Relaxed structures: ScRhPtSn

In ScRhPtSn, one Rh atom in 8 was replaced by Fe, Co or Ag. All runs used one cell of 32 atoms, in which the atoms and the lattice relaxed.

ScRhPtSn (I-4m2), relaxed in r2SCAN+rVV10:
{"group": "I-4m2", "cell": {"a": 4.192, "c": 7.589}, "sites": [["Pt", "2c", 0, 0.5, 0.25], ["Rh", "2d", 0, 0.5, 0.75], ["Sc", "2a", 0, 0, 0], ["Sn", "2b", 0, 0, 0.5]]}

ScRhPtSn (I-4m2), relaxed in HSE06:
{"group": "I-4m2", "cell": {"a": 4.202, "c": 7.58}, "sites": [["Pt", "2c", 0, 0.5, 0.25], ["Rh", "2d", 0, 0.5, 0.75], ["Sc", "2a", 0, 0, 0], ["Sn", "2b", 0, 0, 0.5]]}

ScRhPtSn (I-4m2), relaxed in HISS:
{"group": "I-4m2", "cell": {"a": 4.196, "c": 7.533}, "sites": [["Pt", "2c", 0, 0.5, 0.25], ["Rh", "2d", 0, 0.5, 0.75], ["Sc", "2a", 0, 0, 0], ["Sn", "2b", 0, 0, 0.5]]}

Fe substituting for Rh in ScRhPtSn (I-4m2), 1 in 8, relaxed in r2SCAN:
{"group": "I-4m2", "cell": {"a": 8.426, "c": 15.117}, "sites": [["Fe", "2d", 0, 0.5, 0.75], ["Pt", "2a", 0, 0, 0], ["Pt", "2b", 0, 0, 0.5], ["Pt", "4f", 0, 0.5, 0.0004], ["Pt", "8h", 0.2499, 0.2501, 0.75], ["Rh", "2c", 0, 0.5, 0.25], ["Rh", "4e", 0, 0, 0.2495], ["Rh", "8g", 0.2492, 0.2492, 0.5], ["Sc", "8i", 0, 0.2486, 0.3758], ["Sc", "8i", 0, 0.251, 0.874], ["Sn", "8i", 0, 0.2505, 0.125], ["Sn", "8i", 0, 0.2544, 0.6283]]}

Fe substituting for Rh in ScRhPtSn (I-4m2), 1 in 8, relaxed in PBEsol:
{"group": "I-4m2", "cell": {"a": 8.353, "c": 15.087}, "sites": [["Fe", "2d", 0, 0.5, 0.75], ["Pt", "2a", 0, 0, 0], ["Pt", "2b", 0, 0, 0.5], ["Pt", "4f", 0, 0.5, 0.0007], ["Pt", "8h", 0.2498, 0.2502, 0.25], ["Rh", "2c", 0, 0.5, 0.25], ["Rh", "4e", 0, 0, 0.2497], ["Rh", "8g", 0.2492, 0.2492, 0.5], ["Sc", "8i", 0, 0.2487, 0.3757], ["Sc", "8i", 0, 0.2516, 0.8737], ["Sn", "8i", 0, 0.2501, 0.1249], ["Sn", "8i", 0, 0.2544, 0.6282]]}

Fe substituting for Rh in ScRhPtSn (I-4m2), 1 in 8, relaxed in r2SCAN+rVV10:
{"group": "I-4m2", "cell": {"a": 8.394, "c": 15.065}, "sites": [["Fe", "2d", 0, 0.5, 0.75], ["Pt", "2a", 0, 0, 0], ["Pt", "2b", 0, 0, 0.5], ["Pt", "4f", 0, 0.5, 0.0004], ["Pt", "8h", 0.25, 0.25, 0.75], ["Rh", "2c", 0, 0.5, 0.25], ["Rh", "4e", 0, 0, 0.2496], ["Rh", "8g", 0.2493, 0.2493, 0.5], ["Sc", "8i", 0, 0.2487, 0.3757], ["Sc", "8i", 0, 0.2511, 0.874], ["Sn", "8i", 0, 0.2504, 0.125], ["Sn", "8i", 0, 0.2544, 0.6282]]}

Fe substituting for Rh in ScRhPtSn (I-4m2), 1 in 8, relaxed in HSE06:
{"group": "I-4m2", "cell": {"a": 8.42, "c": 15.041}, "sites": [["Fe", "2d", 0, 0.5, 0.75], ["Pt", "2a", 0, 0, 0], ["Pt", "2b", 0, 0, 0.5], ["Pt", "4f", 0, 0.5, 0.5004], ["Pt", "8h", 0.25, 0.25, 0.75], ["Rh", "2c", 0, 0.5, 0.25], ["Rh", "4e", 0, 0, 0.2494], ["Rh", "8g", 0.2496, 0.2496, 0.5], ["Sc", "8i", 0, 0.2491, 0.376], ["Sc", "8i", 0, 0.2506, 0.8741], ["Sn", "8i", 0, 0.2508, 0.1254], ["Sn", "8i", 0, 0.2538, 0.6282]]}

Fe substituting for Rh in ScRhPtSn (I-4m2), 1 in 8, relaxed in HISS:
{"group": "I-4m2", "cell": {"a": 8.409, "c": 14.951}, "sites": [["Fe", "2d", 0, 0.5, 0.75], ["Pt", "2a", 0, 0, 0], ["Pt", "2b", 0, 0, 0.5], ["Pt", "4f", 0, 0.5, 0.5007], ["Pt", "8h", 0.2499, 0.2501, 0.25], ["Rh", "2c", 0, 0.5, 0.25], ["Rh", "4e", 0, 0, 0.2495], ["Rh", "8g", 0.2497, 0.2497, 0.5], ["Sc", "8i", 0, 0.2495, 0.3761], ["Sc", "8i", 0, 0.2505, 0.8742], ["Sn", "8i", 0, 0.2509, 0.1254], ["Sn", "8i", 0, 0.2533, 0.6281]]}

Co substituting for Rh in ScRhPtSn (I-4m2), 1 in 8, spin-polarized, relaxed in r2SCAN:
{"group": "I-4m2", "cell": {"a": 8.482, "c": 14.985}, "sites": [["Co", "2d", 0, 0.5, 0.75], ["Pt", "2a", 0, 0, 0], ["Pt", "2b", 0, 0, 0.5], ["Pt", "4f", 0, 0.5, 0.5043], ["Pt", "8h", 0.2479, 0.2521, 0.25], ["Rh", "2c", 0, 0.5, 0.25], ["Rh", "4e", 0, 0, 0.2495], ["Rh", "8g", 0.25, 0.25, 0], ["Sc", "8i", 0, 0.2474, 0.8732], ["Sc", "8i", 0, 0.2498, 0.3767], ["Sn", "8i", 0, 0.253, 0.1243], ["Sn", "8i", 0, 0.253, 0.6287]]}

Co substituting for Rh in ScRhPtSn (I-4m2), 1 in 8, spin-polarized, relaxed in PBEsol:
{"group": "I-4m2", "cell": {"a": 8.365, "c": 15.067}, "sites": [["Co", "2d", 0, 0.5, 0.75], ["Pt", "2a", 0, 0, 0], ["Pt", "2b", 0, 0, 0.5], ["Pt", "4f", 0, 0.5, 0.5009], ["Pt", "8h", 0.2491, 0.2509, 0.25], ["Rh", "2c", 0, 0.5, 0.25], ["Rh", "4e", 0, 0, 0.2496], ["Rh", "8g", 0.2495, 0.2495, 0.5], ["Sc", "8i", 0, 0.2489, 0.376], ["Sc", "8i", 0, 0.2501, 0.8737], ["Sn", "8i", 0, 0.2512, 0.1246], ["Sn", "8i", 0, 0.2538, 0.6283]]}

Co substituting for Rh in ScRhPtSn (I-4m2), 1 in 8, spin-polarized, relaxed in r2SCAN+rVV10:
{"group": "I-4m2", "cell": {"a": 8.449, "c": 14.94}, "sites": [["Co", "2d", 0, 0.5, 0.75], ["Pt", "2a", 0, 0, 0], ["Pt", "2b", 0, 0, 0.5], ["Pt", "4f", 0, 0.5, 0.5038], ["Pt", "8h", 0.2479, 0.2521, 0.25], ["Rh", "2c", 0, 0.5, 0.25], ["Rh", "4e", 0, 0, 0.2495], ["Rh", "8g", 0.2499, 0.2499, 0.5], ["Sc", "8i", 0, 0.2476, 0.8732], ["Sc", "8i", 0, 0.2498, 0.3767], ["Sn", "8i", 0, 0.2528, 0.1243], ["Sn", "8i", 0, 0.253, 0.6288]]}

Co substituting for Rh in ScRhPtSn (I-4m2), 1 in 8, spin-polarized, relaxed in HSE06:
{"group": "I-4m2", "cell": {"a": 8.477, "c": 14.936}, "sites": [["Co", "2d", 0, 0.5, 0.75], ["Pt", "2a", 0, 0, 0], ["Pt", "2b", 0, 0, 0.5], ["Pt", "4f", 0, 0.5, 0.5063], ["Pt", "8h", 0.2474, 0.2526, 0.25], ["Rh", "2c", 0, 0.5, 0.25], ["Rh", "4e", 0, 0, 0.2496], ["Rh", "8g", 0.2494, 0.2494, 0], ["Sc", "8i", 0, 0.2458, 0.8735], ["Sc", "8i", 0, 0.2505, 0.3769], ["Sn", "8i", 0, 0.2513, 0.6282], ["Sn", "8i", 0, 0.2538, 0.1242]]}

Co substituting for Rh in ScRhPtSn (I-4m2), 1 in 8, spin-polarized, relaxed in HISS:
{"group": "I-4m2", "cell": {"a": 8.463, "c": 14.855}, "sites": [["Co", "2d", 0, 0.5, 0.75], ["Pt", "2a", 0, 0, 0], ["Pt", "2b", 0, 0, 0.5], ["Pt", "4f", 0, 0.5, 0.5064], ["Pt", "8h", 0.2473, 0.2527, 0.25], ["Rh", "2c", 0, 0.5, 0.25], ["Rh", "4e", 0, 0, 0.2496], ["Rh", "8g", 0.2494, 0.2494, 0], ["Sc", "8i", 0, 0.2458, 0.8737], ["Sc", "8i", 0, 0.2507, 0.3768], ["Sn", "8i", 0, 0.2508, 0.628], ["Sn", "8i", 0, 0.2537, 0.1242]]}

Ag substituting for Rh in ScRhPtSn (I-4m2), 1 in 8, relaxed in r2SCAN:
{"group": "I-4m2", "cell": {"a": 8.507, "c": 15.085}, "sites": [["Ag", "2d", 0, 0.5, 0.75], ["Pt", "2a", 0, 0, 0], ["Pt", "2b", 0, 0, 0.5], ["Pt", "4f", 0, 0.5, 0.5055], ["Pt", "8h", 0.247, 0.253, 0.25], ["Rh", "2c", 0, 0.5, 0.25], ["Rh", "4e", 0, 0, 0.2494], ["Rh", "8g", 0.2485, 0.2485, 0], ["Sc", "8i", 0, 0.244, 0.8757], ["Sc", "8i", 0, 0.2522, 0.376], ["Sn", "8i", 0, 0.2465, 0.6247], ["Sn", "8i", 0, 0.2536, 0.1248]]}

Ag substituting for Rh in ScRhPtSn (I-4m2), 1 in 8, relaxed in PBEsol:
{"group": "I-4m2", "cell": {"a": 8.428, "c": 15.074}, "sites": [["Ag", "2d", 0, 0.5, 0.75], ["Pt", "2a", 0, 0, 0], ["Pt", "2b", 0, 0, 0.5], ["Pt", "4f", 0, 0.5, 0.5048], ["Pt", "8h", 0.2469, 0.2531, 0.25], ["Rh", "2c", 0, 0.5, 0.25], ["Rh", "4e", 0, 0, 0.2493], ["Rh", "8g", 0.2488, 0.2488, 0], ["Sc", "8i", 0, 0.2442, 0.8757], ["Sc", "8i", 0, 0.2521, 0.3761], ["Sn", "8i", 0, 0.2467, 0.6249], ["Sn", "8i", 0, 0.2535, 0.1246]]}

Ag substituting for Rh in ScRhPtSn (I-4m2), 1 in 8, relaxed in r2SCAN+rVV10:
{"group": "I-4m2", "cell": {"a": 8.473, "c": 15.037}, "sites": [["Ag", "2d", 0, 0.5, 0.75], ["Pt", "2a", 0, 0, 0], ["Pt", "2b", 0, 0, 0.5], ["Pt", "4f", 0, 0.5, 0.5052], ["Pt", "8h", 0.2471, 0.2529, 0.25], ["Rh", "2c", 0, 0.5, 0.25], ["Rh", "4e", 0, 0, 0.2493], ["Rh", "8g", 0.2487, 0.2487, 0], ["Sc", "8i", 0, 0.2442, 0.8757], ["Sc", "8i", 0, 0.2521, 0.376], ["Sn", "8i", 0, 0.2465, 0.6248], ["Sn", "8i", 0, 0.2535, 0.1247]]}

Ag substituting for Rh in ScRhPtSn (I-4m2), 1 in 8, relaxed in HSE06:
{"group": "I-4m2", "cell": {"a": 8.492, "c": 15.04}, "sites": [["Ag", "2d", 0, 0.5, 0.75], ["Pt", "2a", 0, 0, 0], ["Pt", "2b", 0, 0, 0.5], ["Pt", "4f", 0, 0.5, 0.5052], ["Pt", "8h", 0.2467, 0.2533, 0.25], ["Rh", "2c", 0, 0.5, 0.25], ["Rh", "4e", 0, 0, 0.2494], ["Rh", "8g", 0.2488, 0.2488, 0], ["Sc", "8i", 0, 0.2438, 0.8762], ["Sc", "8i", 0, 0.2519, 0.376], ["Sn", "8i", 0, 0.2466, 0.6248], ["Sn", "8i", 0, 0.2539, 0.1249]]}

Ag substituting for Rh in ScRhPtSn (I-4m2), 1 in 8, relaxed in HISS:
{"group": "I-4m2", "cell": {"a": 8.476, "c": 14.955}, "sites": [["Ag", "2d", 0, 0.5, 0.75], ["Pt", "2a", 0, 0, 0], ["Pt", "2b", 0, 0, 0.5], ["Pt", "4f", 0, 0.5, 0.5051], ["Pt", "8h", 0.2466, 0.2534, 0.25], ["Rh", "2c", 0, 0.5, 0.25], ["Rh", "4e", 0, 0, 0.2492], ["Rh", "8g", 0.2489, 0.2489, 0], ["Sc", "8i", 0, 0.244, 0.8763], ["Sc", "8i", 0, 0.2518, 0.3759], ["Sn", "8i", 0, 0.2466, 0.6248], ["Sn", "8i", 0, 0.2539, 0.1248]]}
